Relaxed structures: BaCu2O2

Biaxial strain was applied to BaCu2O2 in the (110) plane. Positive strain is tensile. The atoms and the rest of the lattice relaxed, so that the only stress is the imposed one.

BaCu2O2 (I41/amd), relaxed in HSE06 (VASP):
{"group": "I4_1/amd", "origin": 2, "cell": {"a": 5.757, "c": 10.063}, "sites": [["Ba", "4b", 0, 0.25, 0.375], ["Cu", "8c", 0, 0, 0], ["O", "8e", 0, 0.25, 0.1141]]}

BaCu2O2 (I41/amd), relaxed in PBEsol (Quantum ESPRESSO):
{"group": "I4_1/amd", "origin": 2, "cell": {"a": 5.677, "c": 10.004}, "sites": [["Ba", "4b", 0, 0.25, 0.375], ["Cu", "8c", 0, 0, 0], ["O", "8e", 0, 0.25, 0.1142]]}

BaCu2O2 (I41/amd), relaxed in LDA (SIESTA):
{"group": "I4_1/amd", "origin": 2, "cell": {"a": 5.556, "c": 9.996}, "sites": [["Ba", "4b", 0, 0.25, 0.375], ["Cu", "8c", 0, 0, 0], ["O", "8e", 0, 0.25, 0.1173]]}

BaCu2O2 (I41/amd), -3% biaxial strain in the (110) plane, relaxed in HSE06 (VASP):
{"group": "Fddd", "origin": 2, "cell": {"a": 7.891, "b": 8.515, "c": 9.761}, "sites": [["Ba", "8a", 0.125, 0.125, 0.125], ["Cu", "16d", 0, 0, 0.5], ["O", "16g", 0.125, 0.125, 0.386]]}

BaCu2O2 (I41/amd), -3% biaxial strain in the (110) plane, relaxed in PBEsol (Quantum ESPRESSO):
{"group": "Fddd", "origin": 2, "cell": {"a": 7.787, "b": 8.402, "c": 9.706}, "sites": [["Ba", "8a", 0.125, 0.125, 0.125], ["Cu", "16d", 0, 0, 0.5], ["O", "16g", 0.125, 0.125, 0.3861]]}

BaCu2O2 (I41/amd), -3% biaxial strain in the (110) plane, relaxed in r2SCAN (VASP):
{"group": "Fddd", "origin": 2, "cell": {"a": 7.854, "b": 8.468, "c": 9.758}, "sites": [["Ba", "8a", 0.125, 0.125, 0.125], ["Cu", "16d", 0, 0, 0.5], ["O", "16g", 0.125, 0.125, 0.3863]]}

BaCu2O2 (I41/amd), -3% biaxial strain in the (110) plane, relaxed in LDA (SIESTA):
{"group": "Fddd", "origin": 2, "cell": {"a": 7.622, "b": 8.211, "c": 9.696}, "sites": [["Ba", "8a", 0.125, 0.125, 0.125], ["Cu", "16d", 0, 0, 0.5], ["O", "16g", 0.125, 0.125, 0.3829]]}

BaCu2O2 (I41/amd), -1.5% biaxial strain in the (110) plane, relaxed in HSE06 (VASP):
{"group": "Fddd", "origin": 2, "cell": {"a": 8.013, "b": 8.322, "c": 9.912}, "sites": [["Ba", "8a", 0.125, 0.125, 0.125], ["Cu", "16d", 0, 0, 0.5], ["O", "16g", 0.125, 0.125, 0.3858]]}

BaCu2O2 (I41/amd), -1.5% biaxial strain in the (110) plane, relaxed in PBEsol (Quantum ESPRESSO):
{"group": "Fddd", "origin": 2, "cell": {"a": 7.907, "b": 8.207, "c": 9.856}, "sites": [["Ba", "8a", 0.125, 0.125, 0.125], ["Cu", "16d", 0, 0, 0.5], ["O", "16g", 0.125, 0.125, 0.3858]]}

BaCu2O2 (I41/amd), -1.5% biaxial strain in the (110) plane, relaxed in r2SCAN (VASP):
{"group": "Fddd", "origin": 2, "cell": {"a": 7.976, "b": 8.271, "c": 9.909}, "sites": [["Ba", "8a", 0.125, 0.125, 0.125], ["Cu", "16d", 0, 0, 0.5], ["O", "16g", 0.125, 0.125, 0.386]]}

BaCu2O2 (I41/amd), -1.5% biaxial strain in the (110) plane, relaxed in LDA (SIESTA):
{"group": "Fddd", "origin": 2, "cell": {"a": 7.739, "b": 8.028, "c": 9.846}, "sites": [["Ba", "8a", 0.125, 0.125, 0.125], ["Cu", "16d", 0, 0, 0.5], ["O", "16g", 0.125, 0.125, 0.3826]]}

BaCu2O2 (I41/amd), +1.5% biaxial strain in the (110) plane, relaxed in HSE06 (VASP):
{"group": "Fddd", "origin": 2, "cell": {"a": 7.979, "b": 8.257, "c": 10.213}, "sites": [["Ba", "8b", 0.125, 0.125, 0.625], ["Cu", "16c", 0, 0, 0], ["O", "16g", 0.125, 0.125, 0.3637]]}

BaCu2O2 (I41/amd), +1.5% biaxial strain in the (110) plane, relaxed in PBEsol (Quantum ESPRESSO):
{"group": "Fddd", "origin": 2, "cell": {"a": 7.864, "b": 8.148, "c": 10.157}, "sites": [["Ba", "8b", 0.125, 0.125, 0.625], ["Cu", "16c", 0, 0, 0], ["O", "16g", 0.125, 0.125, 0.3638]]}

BaCu2O2 (I41/amd), +1.5% biaxial strain in the (110) plane, relaxed in r2SCAN (VASP):
{"group": "Fddd", "origin": 2, "cell": {"a": 7.934, "b": 8.219, "c": 10.211}, "sites": [["Ba", "8b", 0.125, 0.125, 0.625], ["Cu", "16c", 0, 0, 0], ["O", "16g", 0.125, 0.125, 0.3635]]}

BaCu2O2 (I41/amd), +1.5% biaxial strain in the (110) plane, relaxed in LDA (SIESTA):
{"group": "Fddd", "origin": 2, "cell": {"a": 7.698, "b": 7.975, "c": 10.146}, "sites": [["Ba", "8b", 0.125, 0.125, 0.625], ["Cu", "16c", 0, 0, 0], ["O", "16g", 0.125, 0.125, 0.3671]]}

BaCu2O2 (I41/amd), +3% biaxial strain in the (110) plane, relaxed in HSE06 (VASP):
{"group": "Fddd", "origin": 2, "cell": {"a": 7.841, "b": 8.38, "c": 10.364}, "sites": [["Ba", "8b", 0.125, 0.125, 0.625], ["Cu", "16c", 0, 0, 0], ["O", "16g", 0.125, 0.125, 0.3629]]}

BaCu2O2 (I41/amd), +3% biaxial strain in the (110) plane, relaxed in PBEsol (Quantum ESPRESSO):
{"group": "Fddd", "origin": 2, "cell": {"a": 7.715, "b": 8.269, "c": 10.307}, "sites": [["Ba", "8b", 0.125, 0.125, 0.625], ["Cu", "16c", 0, 0, 0], ["O", "16g", 0.125, 0.125, 0.3631]]}

BaCu2O2 (I41/amd), +3% biaxial strain in the (110) plane, relaxed in r2SCAN (VASP):
{"group": "Fddd", "origin": 2, "cell": {"a": 7.786, "b": 8.34, "c": 10.361}, "sites": [["Ba", "8b", 0.125, 0.125, 0.625], ["Cu", "16c", 0, 0, 0], ["O", "16g", 0.125, 0.125, 0.3628]]}

BaCu2O2 (I41/amd), +3% biaxial strain in the (110) plane, relaxed in LDA (SIESTA):
{"group": "Fddd", "origin": 2, "cell": {"a": 7.55, "b": 8.093, "c": 10.296}, "sites": [["Ba", "8b", 0.125, 0.125, 0.625], ["Cu", "16c", 0, 0, 0], ["O", "16g", 0.125, 0.125, 0.3665]]}

BaCu2O2 (I41/amd), +3% biaxial strain in the (110) plane, other dimensions held, relaxed in HSE06 (VASP):
{"group": "Fddd", "origin": 2, "cell": {"a": 8.135, "b": 8.38, "c": 10.364}, "sites": [["Ba", "8b", 0.125, 0.125, 0.625], ["Cu", "16c", 0, 0, 0], ["O", "16g", 0.125, 0.125, 0.3608]]}

BaCu2O2 (I41/amd), +3% biaxial strain in the (110) plane, other dimensions held, relaxed in PBEsol (Quantum ESPRESSO):
{"group": "Fddd", "origin": 2, "cell": {"a": 8.028, "b": 8.269, "c": 10.307}, "sites": [["Ba", "8b", 0.125, 0.125, 0.625], ["Cu", "16c", 0, 0, 0], ["O", "16g", 0.125, 0.125, 0.3607]]}

BaCu2O2 (I41/amd), +3% biaxial strain in the (110) plane, other dimensions held, relaxed in r2SCAN (VASP):
{"group": "Fddd", "origin": 2, "cell": {"a": 8.097, "b": 8.34, "c": 10.361}, "sites": [["Ba", "8b", 0.125, 0.125, 0.625], ["Cu", "16c", 0, 0, 0], ["O", "16g", 0.125, 0.125, 0.3605]]}

BaCu2O2 (I41/amd), +3% biaxial strain in the (110) plane, other dimensions held, relaxed in LDA (SIESTA):
{"group": "Fddd", "origin": 2, "cell": {"a": 7.857, "b": 8.093, "c": 10.296}, "sites": [["Ba", "8b", 0.125, 0.125, 0.625], ["Cu", "16c", 0, 0, 0], ["O", "16g", 0.125, 0.125, 0.3642]]}
